Relaxed structures: Hg2Zn2S3Se

Films of Hg2Zn2S3Se with (11-20) faces were cut to different thicknesses. Each has the bulk's composition, and bare surfaces. Indices refer to the conventional cell of the ordered crystal (P3m1). The in-plane lattice was held at the bulk's, and all atoms relaxed.

Hg2Zn2S3Se (P3m1), relaxed in PBE (Quantum ESPRESSO):
{"group": "P3m1", "cell": {"a": 4.082, "c": 13.471}, "sites": [["Hg", "1a", 0, 0, 0.0108], ["Hg", "1c", "2/3", "1/3", 0.7454], ["S", "1a", 0, 0, 0.2017], ["S", "1a", 0, 0, 0.6709], ["S", "1c", "2/3", "1/3", 0.9352], ["Se", "1b", "1/3", "2/3", 0.4366], ["Zn", "1a", 0, 0, 0.4972], ["Zn", "1b", "1/3", "2/3", 0.2522]]}

The (11-20) surface of Hg2Zn2S3Se (P3m1), 4.1 Å film, relaxed in PBE (Quantum ESPRESSO):
16
Lattice="13.4713 0 0 0 7.0702 0 0 0 15.0432" pbc="T T F"
S 4.518 3.549 6.255
S 1.028 5.619 6.258
Se 7.68 1.332 6.377
S 10.901 3.567 6.531
Zn 6.615 3.366 7.13
Hg 3.332 5.602 7.215
Zn 9.9 1.637 7.251
Hg 13.28 3.61 7.29
Hg 13.28 0.075 7.753
Hg 3.332 2.067 7.828
Zn 9.9 5.172 7.792
Zn 6.615 6.901 7.913
S 10.901 0.032 8.512
Se 7.68 4.867 8.666
S 4.518 0.014 8.788
S 1.028 2.084 8.785

The (11-20) surface of Hg2Zn2S3Se (P3m1), 6.1 Å film, relaxed in PBE (Quantum ESPRESSO):
24
Lattice="13.4713 0 0 0 7.0702 0 0 0 17.0863" pbc="T T F"
S 4.466 3.26 6.252
S 0.981 6.124 6.293
Se 7.67 1.066 6.424
S 10.717 3.575 6.542
Hg 13.092 4.117 6.746
Hg 3.289 5.342 6.742
Zn 6.635 3.184 6.912
Zn 9.948 1.474 7.08
Zn 6.79 0.071 8.543
Hg 0.32 0.177 8.543
Hg 3.555 2.284 8.543
S 0.954 2.62 8.543
Se 7.589 4.736 8.543
Zn 10.092 4.709 8.543
S 4.429 6.932 8.543
S 10.967 7.029 8.543
Zn 9.948 1.474 10.006
Zn 6.635 3.184 10.175
Hg 13.092 4.117 10.34
Hg 3.289 5.342 10.345
S 10.717 3.575 10.544
Se 7.67 1.066 10.663
S 4.466 3.26 10.835
S 0.981 6.124 10.794

The (11-20) surface of Hg2Zn2S3Se (P3m1), 8.2 Å film, relaxed in PBE (Quantum ESPRESSO):
32
Lattice="13.4713 0 0 0 7.0702 0 0 0 19.1295" pbc="T T F"
S 4.506 3.458 6.143
S 0.95 5.869 6.189
Se 7.644 1.15 6.409
S 10.74 3.569 6.602
Hg 3.322 5.512 6.94
Zn 6.617 3.254 6.988
Hg 13.168 3.844 6.98
Zn 9.871 1.538 7.222
Hg 0.025 0.092 8.133
Hg 3.47 2.252 8.108
Zn 6.753 0.049 8.41
Zn 10.108 4.746 8.516
S 0.957 2.388 8.64
Se 7.6 4.762 8.618
S 4.416 7.013 8.646
S 10.887 7.067 8.625
Se 7.6 1.227 10.511
S 4.416 3.477 10.483
S 10.887 3.532 10.504
S 0.957 5.924 10.49
Zn 10.108 1.211 10.613
Zn 6.753 3.584 10.72
Hg 0.025 3.627 10.997
Hg 3.47 5.787 11.022
Zn 9.871 5.073 11.908
Hg 13.168 0.309 12.15
Zn 6.617 6.789 12.141
Hg 3.322 1.977 12.19
S 10.74 0.034 12.528
Se 7.644 4.685 12.72
S 0.95 2.333 12.94
S 4.506 6.993 12.987

The (11-20) surface of Hg2Zn2S3Se (P3m1), 10.2 Å film, relaxed in PBE (Quantum ESPRESSO):
40
Lattice="13.4713 0 0 0 7.0702 0 0 0 21.1726" pbc="T T F"
S 4.534 3.284 6.174
S 0.926 6.132 6.228
Se 7.678 1.118 6.46
Hg 3.154 5.214 6.616
S 10.632 3.556 6.669
Hg 12.946 4.236 6.687
Zn 6.657 3.234 6.996
Zn 9.902 1.459 7.29
Hg 3.504 2.27 8.389
S 0.909 2.558 8.353
S 4.396 6.94 8.369
Hg 0.171 0.141 8.529
Zn 6.739 0.05 8.477
Se 7.585 4.758 8.618
Zn 10.084 4.703 8.666
S 10.922 7.011 8.681
Se 7.594 1.154 10.586
Zn 10.129 1.161 10.586
S 4.372 3.42 10.586
Hg 0.059 3.479 10.586
Zn 6.714 3.491 10.586
S 10.858 3.499 10.586
S 0.983 5.946 10.586
Hg 3.668 5.93 10.586
Zn 10.084 4.703 12.507
S 10.922 7.011 12.492
Hg 0.171 0.141 12.643
Se 7.585 4.758 12.554
Zn 6.739 0.05 12.696
Hg 3.504 2.27 12.783
S 0.909 2.558 12.82
S 4.396 6.94 12.803
Zn 9.902 1.459 13.882
Zn 6.657 3.234 14.177
S 10.632 3.556 14.503
Hg 12.946 4.236 14.486
Hg 3.154 5.214 14.557
Se 7.678 1.118 14.712
S 0.926 6.132 14.944
S 4.534 3.284 14.999
